Computed properties of Sb3SeS (Cmcm)

Sb3SeS was modelled from Nb3Se2 (I4/mmm) by replacing 50% of the Se by S in an ordered pattern, then replacing Nb by Sb.

VASP relaxed the cell in r2SCAN+D3(BJ), with PBE PAW potentials (S, Se, Sb), a 500 eV cutoff, Gaussian smearing of 0.1 eV. A copy was also relaxed with rev-vdW-DF2 (VASP) and BEEF-vdW (VASP).

Computing times, on virtual CPUs of a shared AMD EPYC server
Method | k-points | One run
r2SCAN+D3(BJ) (VASP) | 7×7×7 | 3.5 min on 4 CPUs
rev-vdW-DF2 (VASP) | 7×7×7 | 2.3 min on 4 CPUs
BEEF-vdW (VASP) | 7×7×7 | 3.3 min on 4 CPUs
r2SCAN (VASP) | 7×7×7 | 9.2 min on 2 CPUs
One run is the wall time to compute the 10-atom cell from scratch, at fixed geometry with those k-points, plus any analysis of its bands, orbitals and charges, which differs between methods.

A machine-learned potential finds that this structure, once disturbed, distorts and gains at least 117 meV per atom. The formation energy's elemental references include the S8 molecule. BEEF-vdW is a GGA with nonlocal correlation for dispersion forces, fitted with surface chemistry in mind. The density of states is a broadened average over interpolated bands, and can be 20% or more from the value at the Fermi level itself.

The crystal is orthorhombic (Cmcm). Its primitive cell in extended XYZ format, in Å:
10
Lattice="3.803 3.803 0 3.826 -3.826 0 -1.9015 -1.9015 -9.1999" pbc="T T T"
Se 1.901 1.901 -5.686
Se 3.814 -0.012 -3.514
S 1.913 -1.913 -6.402
S 0 0 -2.798
Sb 1.901 1.901 -8.44
Sb 3.814 -0.012 -0.76
Sb 1.901 1.901 -2.305
Sb 1.913 -1.913 -2.35
Sb 3.814 -0.012 -6.895
Sb 0 0 -6.85

Method | Formation energy (eV/atom) | Volume per atom (Å³) | Density of states at E_F (states/eV per atom)
r2SCAN+D3(BJ) | 0.094 | 26.77 | 0.29
rev-vdW-DF2 | 0.038 | 26.58 | 0.35
BEEF-vdW | 0.087 | 28.68 | 0.40

It has no band gap in r2SCAN+D3(BJ), and the states at the Fermi level are mainly Sb p. With 10×10×10 k-points in place of 7×7×7, r2SCAN+D3(BJ) gives a density of states at E_F of 0.32 states/eV per atom.

In r2SCAN+D3(BJ) it is unstable against its elements.